Relaxed structures: Ag3Cu5O4

In Ag3Cu5O4, one Ag atom in 6 (site 2 of 3) was replaced by Na, Mg or Pb. All runs used one cell of 24 atoms, in which the atoms and the lattice relaxed.

Na substituting for Ag (site 2 of 3) in Ag3Cu5O4 (P2/m), 1 in 6, relaxed in PBE (VASP):
{"group": "C2/m", "cell": {"a": 8.643, "b": 12.182, "c": 8.122, "beta": 120.49}, "sites": [["Ag", "2d", 0, 0.5, 0.5], ["Ag", "4h", 0, 0.2608, 0.5], ["Ag", "4i", 0.237, 0, 0.9886], ["Cu", "4e", 0.25, 0.25, 0], ["Cu", "8j", 0.1204, 0.3752, 0.2255], ["Cu", "8j", 0.1403, 0.1245, 0.2352], ["Na", "2c", 0, 0, 0.5], ["O", "4i", 0.007, 0.5, 0.2379], ["O", "4i", 0.0322, 0, 0.2528], ["O", "8j", 0.2487, 0.2462, 0.7697]]}

Mg substituting for Ag (site 2 of 3) in Ag3Cu5O4 (P2/m), 1 in 6, relaxed in PBE (VASP):
{"group": "C2/m", "cell": {"a": 8.825, "b": 12.058, "c": 7.856, "beta": 118.6}, "sites": [["Ag", "2d", 0, 0.5, 0.5], ["Ag", "4h", 0, 0.2518, 0.5], ["Ag", "4i", 0.2394, 0, 0.9883], ["Cu", "4e", 0.25, 0.25, 0], ["Cu", "8j", 0.1286, 0.3761, 0.2358], ["Cu", "8j", 0.1365, 0.1248, 0.2499], ["Mg", "2c", 0, 0, 0.5], ["O", "4i", 0.0048, 0.5, 0.2329], ["O", "4i", 0.023, 0, 0.2694], ["O", "8j", 0.2492, 0.2493, 0.7632]]}

Pb substituting for Ag (site 2 of 3) in Ag3Cu5O4 (P2/m), 1 in 6, relaxed in PBE (VASP) (doubtful):
{"group": "C2/m", "cell": {"a": 8.616, "b": 12.133, "c": 8.14, "beta": 117.3}, "sites": [["Ag", "2d", 0, 0.5, 0.5], ["Ag", "4h", 0, 0.256, 0.5], ["Ag", "4i", 0.2481, 0.5, 0.994], ["Cu", "4e", 0.25, 0.25, 0], ["Cu", "8j", 0.079, 0.3755, 0.2188], ["Cu", "8j", 0.0967, 0.1233, 0.2312], ["O", "4i", 0.2074, 0.5, 0.2381], ["O", "4i", 0.2335, 0, 0.2652], ["O", "8j", 0.0379, 0.2465, 0.7866], ["Pb", "2c", 0, 0, 0.5]]}
